Relaxed structures: Pt8Ge

Films of Pt8Ge with (001) faces were cut to different thicknesses. Each has the bulk's composition, and bare surfaces. The in-plane lattice was held at the bulk's, and all atoms relaxed.

The (001) surface of Pt8Ge (I4/mmm), 4.0 Å film, relaxed in r2SCAN:
18
Lattice="8.2927 0 0 0 8.2927 0 0 0 14.9759" pbc="T T F"
Ge 4.146 4.146 6.417
Pt 4.146 1.352 6.511
Pt 1.352 4.146 6.511
Pt 6.941 4.146 6.511
Pt 4.146 6.941 6.511
Pt 1.338 1.338 6.631
Pt 6.954 1.338 6.631
Pt 1.338 6.954 6.631
Pt 6.954 6.954 6.631
Pt 2.808 2.808 8.345
Pt 5.485 2.808 8.345
Pt 2.808 5.485 8.345
Pt 5.485 5.485 8.345
Pt 2.794 0 8.465
Pt 5.498 0 8.465
Pt 0 2.794 8.465
Pt 0 5.498 8.465
Ge 0 0 8.559

The (001) surface of Pt8Ge (I4/mmm), 4.0 Å film, relaxed in PBEsol:
18
Lattice="8.2576 0 0 0 8.2576 0 0 0 14.9759" pbc="T T F"
Ge 4.129 4.129 6.402
Pt 4.129 1.35 6.521
Pt 1.35 4.129 6.521
Pt 6.908 4.129 6.521
Pt 4.129 6.908 6.521
Pt 1.336 1.336 6.632
Pt 6.922 1.336 6.632
Pt 1.336 6.922 6.632
Pt 6.922 6.922 6.632
Pt 2.793 2.793 8.344
Pt 5.465 2.793 8.344
Pt 2.793 5.465 8.344
Pt 5.465 5.465 8.344
Pt 2.779 0 8.455
Pt 5.478 0 8.455
Pt 0 2.779 8.455
Pt 0 5.478 8.455
Ge 0 0 8.574

The (001) surface of Pt8Ge (I4/mmm), 5.9 Å film, relaxed in r2SCAN:
27
Lattice="8.2927 0 0 0 8.2927 0 0 0 16.9518" pbc="T T F"
Pt 1.372 1.372 6.495
Pt 6.921 1.372 6.495
Ge 4.146 4.146 6.491
Pt 1.372 6.921 6.495
Pt 6.921 6.921 6.495
Pt 4.146 1.381 6.602
Pt 1.381 4.146 6.602
Pt 6.912 4.146 6.602
Pt 4.146 6.912 6.602
Ge 0 0 8.476
Pt 2.644 0 8.476
Pt 5.649 0 8.476
Pt 0 2.644 8.476
Pt 2.785 2.785 8.476
Pt 5.507 2.785 8.476
Pt 2.785 5.507 8.476
Pt 5.507 5.507 8.476
Pt 0 5.649 8.476
Pt 4.146 1.381 10.35
Pt 1.381 4.146 10.35
Pt 6.912 4.146 10.35
Pt 4.146 6.912 10.35
Pt 1.372 1.372 10.456
Pt 6.921 1.372 10.456
Ge 4.146 4.146 10.46
Pt 1.372 6.921 10.456
Pt 6.921 6.921 10.456

The (001) surface of Pt8Ge (I4/mmm), 5.9 Å film, relaxed in PBEsol:
27
Lattice="8.2576 0 0 0 8.2576 0 0 0 16.9518" pbc="T T F"
Pt 1.365 1.365 6.53
Pt 6.893 1.365 6.53
Ge 4.129 4.129 6.458
Pt 1.365 6.893 6.53
Pt 6.893 6.893 6.53
Pt 4.129 1.381 6.6
Pt 1.381 4.129 6.6
Pt 6.877 4.129 6.6
Pt 4.129 6.877 6.6
Ge 0 0 8.476
Pt 2.675 0 8.476
Pt 5.583 0 8.476
Pt 0 2.675 8.476
Pt 2.776 2.776 8.476
Pt 5.481 2.776 8.476
Pt 2.776 5.481 8.476
Pt 5.481 5.481 8.476
Pt 0 5.583 8.476
Pt 1.365 1.365 10.422
Pt 4.129 1.381 10.352
Pt 6.893 1.365 10.422
Pt 1.381 4.129 10.352
Pt 6.877 4.129 10.352
Pt 1.365 6.893 10.422
Pt 4.129 6.877 10.352
Pt 6.893 6.893 10.422
Ge 4.129 4.129 10.494

The (001) surface of Pt8Ge (I4/mmm), 7.9 Å film, relaxed in r2SCAN:
36
Lattice="8.2927 0 0 0 8.2927 0 0 0 18.9278" pbc="T T F"
Pt 1.383 1.383 6.487
Pt 6.91 1.383 6.487
Ge 4.146 4.146 6.491
Pt 1.383 6.91 6.487
Pt 6.91 6.91 6.487
Pt 4.146 1.378 6.577
Pt 1.378 4.146 6.577
Pt 6.915 4.146 6.577
Pt 4.146 6.915 6.577
Ge 0 0 8.139
Pt 2.691 0 8.513
Pt 5.602 0 8.513
Pt 0 2.691 8.513
Pt 2.795 2.795 8.457
Pt 5.497 2.795 8.457
Pt 2.795 5.497 8.457
Pt 5.497 5.497 8.457
Pt 0 5.602 8.513
Pt 4.146 1.455 10.415
Pt 1.455 4.146 10.415
Pt 6.837 4.146 10.415
Pt 4.146 6.837 10.415
Pt 1.351 1.351 10.47
Pt 6.942 1.351 10.47
Pt 1.351 6.942 10.47
Pt 6.942 6.942 10.47
Ge 4.146 4.146 10.789
Ge 0 0 12.436
Pt 2.768 0 12.351
Pt 5.524 0 12.351
Pt 0 2.768 12.351
Pt 2.764 2.764 12.441
Pt 5.529 2.764 12.441
Pt 0 5.524 12.351
Pt 2.764 5.529 12.441
Pt 5.529 5.529 12.441

The (001) surface of Pt8Ge (I4/mmm), 7.9 Å film, relaxed in PBEsol:
36
Lattice="8.2576 0 0 0 8.2576 0 0 0 18.9278" pbc="T T F"
Pt 1.369 1.369 6.538
Pt 6.889 1.369 6.538
Ge 4.129 4.129 6.466
Pt 1.369 6.889 6.538
Pt 6.889 6.889 6.538
Pt 4.129 1.374 6.594
Pt 1.374 4.129 6.594
Pt 6.884 4.129 6.594
Pt 4.129 6.884 6.594
Ge 0 0 8.286
Pt 2.699 0 8.516
Pt 5.559 0 8.516
Pt 0 2.699 8.516
Pt 2.782 2.782 8.466
Pt 5.476 2.782 8.466
Pt 2.782 5.476 8.466
Pt 5.476 5.476 8.466
Pt 0 5.559 8.516
Pt 4.129 1.43 10.411
Pt 1.43 4.129 10.411
Pt 6.828 4.129 10.411
Pt 4.129 6.828 10.411
Pt 1.347 1.347 10.462
Pt 6.911 1.347 10.462
Pt 1.347 6.911 10.462
Pt 6.911 6.911 10.462
Ge 4.129 4.129 10.642
Pt 2.755 0 12.334
Pt 5.503 0 12.334
Pt 0 2.755 12.334
Pt 0 5.503 12.334
Pt 2.76 2.76 12.39
Pt 5.497 2.76 12.39
Pt 2.76 5.497 12.39
Pt 5.497 5.497 12.39
Ge 0 0 12.462
